BaAu2SnO2Se2 (C2)

This crystal was modelled from BaAg2SnS2Se2 (C2) by replacing Ag by Au, then replacing S by O.

How was it computed?
HSE06: hybrid DFT, gave the structure
r2SCAN: meta-GGA DFT, relaxed for itself
MACE-MPA-0: machine-learned potential, relaxed for itself

Computing times, on virtual CPUs of a shared AMD EPYC server
Method | k-points | One run
HSE06 | 4×4×4 | 1.9 min on 2 CPUs
r2SCAN | 5×5×5 | 2 min on 1 CPU
MACE-MPA-0 | n/a | under 1 s on 1 CPU
One run is the wall time to compute the 8-atom cell from scratch, at fixed geometry with those k-points, plus any analysis of its bands, orbitals and charges, which differs between methods. Semilocal runs correct the energies, forces and stresses of HSE06 for a coarse k-mesh, and a single run's time leaves them out.

An atom moved by 1.6 Å as the cell relaxed, so its bonds may not be those that it was built with. The cell's proportions changed by 56% as it relaxed.

What does the calculation predict?
Property | HSE06 | r2SCAN | MACE-MPA-0
Band gap (eV) | 2.45 | 1.81 | n/a
Formation energy (eV/atom) | −1.003 | −1.061 | −0.993
Volume per atom (Å³) | 27.62 | 26.27 | 25.97
Harmonic-mean electron mass (m_e) | n/a | 0.472 | n/a

In HSE06 the gap is indirect.

What is known of its stability?
At 0 K, HSE06 finds no imaginary vibration at the zone centre, though PBEsol in a DFT program finds a vibration that is very soft or unstable.

Where are the atoms?
The crystal is monoclinic (C2). Its primitive cell in JSON:
{"lattice_angstrom": [[0.9881, -6.8067, -0.1712], [6.6892, 1.6005, -0.1712], [-3.3194, 2.251, 4.8374]], "species": ["O", "O", "Se", "Se", "Au", "Au", "Sn", "Ba"], "fractional": [[0.0856, 0.2603, 0.8506], [0.7397, 0.9144, 0.1494], [0.3971, 0.1267, 0.5415], [0.8733, 0.6029, 0.4585], [0.2249, 0.2063, 0.1773], [0.7937, 0.7751, 0.8227], [0.0194, 0.9806, 0.5], [0.3589, 0.6411, 0.0]]}